Relaxed structures: PtAgCu2

Films of PtAgCu2 with (110) faces were cut to different thicknesses. Each has the bulk's composition, and bare surfaces. Indices refer to the conventional cell of the ordered crystal (Pmm2). The in-plane lattice was held at the bulk's, and all atoms relaxed.

PtAgCu2 (Pmm2), relaxed in r2SCAN (VASP):
{"group": "Pmm2", "cell": {"a": 2.766, "b": 3.719, "c": 5.449}, "sites": [["Ag", "1d", 0.5, 0.5, 0.7344], ["Cu", "1a", 0, 0, 0.4904], ["Cu", "1d", 0.5, 0.5, 0.2521], ["Pt", "1a", 0, 0, 0.0231]]}

PtAgCu2 (Pmm2), relaxed in PBEsol (VASP):
{"group": "Pmm2", "cell": {"a": 2.744, "b": 3.688, "c": 5.412}, "sites": [["Ag", "1d", 0.5, 0.5, 0.7353], ["Cu", "1a", 0, 0, 0.4911], ["Cu", "1d", 0.5, 0.5, 0.2524], ["Pt", "1a", 0, 0, 0.0212]]}

The (110) surface of PtAgCu2 (Pmm2), 4.4 Å film, relaxed in r2SCAN (VASP):
8
Lattice="5.4494 0 0 0 4.6347 0 0 0 15.2013" pbc="T T F"
Ag 1.421 0.627 6.341
Cu 4.104 0.608 6.55
Pt 5.346 2.952 6.54
Cu 2.753 2.951 6.597
Cu 2.753 1.387 8.604
Pt 5.346 1.386 8.661
Cu 4.104 3.73 8.652
Ag 1.421 3.711 8.86

The (110) surface of PtAgCu2 (Pmm2), 4.4 Å film, relaxed in PBEsol (VASP):
8
Lattice="5.4119 0 0 0 4.5973 0 0 0 15.2013" pbc="T T F"
Ag 1.406 0.624 6.366
Pt 5.319 2.931 6.548
Cu 4.071 0.606 6.55
Cu 2.733 2.928 6.6
Cu 2.733 1.375 8.602
Pt 5.319 1.371 8.653
Cu 4.071 3.696 8.651
Ag 1.406 3.678 8.835

The (110) surface of PtAgCu2 (Pmm2), 6.6 Å film, relaxed in r2SCAN (VASP):
12
Lattice="5.4494 0 0 0 4.6347 0 0 0 17.4026" pbc="T T F"
Ag 1.419 0.563 6.326
Cu 2.766 2.862 6.549
Pt 5.326 2.853 6.518
Cu 4.069 0.529 6.623
Cu 2.757 1.347 8.701
Pt 5.386 1.347 8.701
Ag 1.469 3.664 8.701
Cu 4.101 3.664 8.701
Cu 4.069 2.165 10.78
Cu 2.766 4.467 10.854
Pt 5.326 4.475 10.885
Ag 1.419 2.131 11.077

The (110) surface of PtAgCu2 (Pmm2), 6.6 Å film, relaxed in PBEsol (VASP):
12
Lattice="5.4119 0 0 0 4.5973 0 0 0 17.4026" pbc="T T F"
Ag 1.404 0.569 6.36
Pt 5.299 2.845 6.532
Cu 4.045 0.537 6.626
Cu 2.743 2.85 6.558
Cu 2.735 1.336 8.701
Pt 5.354 1.336 8.701
Ag 1.45 3.635 8.701
Cu 4.068 3.635 8.701
Cu 4.045 2.135 10.777
Cu 2.743 4.419 10.845
Pt 5.299 4.424 10.87
Ag 1.404 2.103 11.043

The (110) surface of PtAgCu2 (Pmm2), 8.8 Å film, relaxed in r2SCAN (VASP):
16
Lattice="5.4494 0 0 0 4.6347 0 0 0 19.6039" pbc="T T F"
Ag 1.404 0.518 6.309
Cu 2.757 2.803 6.54
Pt 5.312 2.805 6.507
Cu 4.056 0.472 6.63
Cu 2.773 1.297 8.697
Pt 5.37 1.298 8.706
Ag 1.473 3.636 8.665
Cu 4.101 3.609 8.727
Ag 1.473 2.048 10.939
Cu 4.101 2.075 10.877
Cu 2.773 4.388 10.907
Pt 5.37 4.387 10.898
Cu 4.056 0.578 12.974
Cu 2.757 2.881 13.064
Pt 5.312 2.88 13.097
Ag 1.404 0.532 13.295

The (110) surface of PtAgCu2 (Pmm2), 8.8 Å film, relaxed in PBEsol (VASP):
16
Lattice="5.4119 0 0 0 4.5973 0 0 0 19.6039" pbc="T T F"
Ag 1.39 0.53 6.356
Pt 5.287 2.803 6.534
Cu 4.032 0.488 6.636
Cu 2.736 2.8 6.559
Cu 2.752 1.292 8.703
Pt 5.339 1.292 8.712
Ag 1.455 3.61 8.679
Cu 4.068 3.587 8.733
Ag 1.455 2.029 10.925
Cu 4.068 2.052 10.871
Cu 2.752 4.347 10.901
Pt 5.339 4.347 10.892
Cu 4.032 0.554 12.968
Cu 2.736 2.839 13.045
Pt 5.287 2.835 13.07
Ag 1.39 0.511 13.248
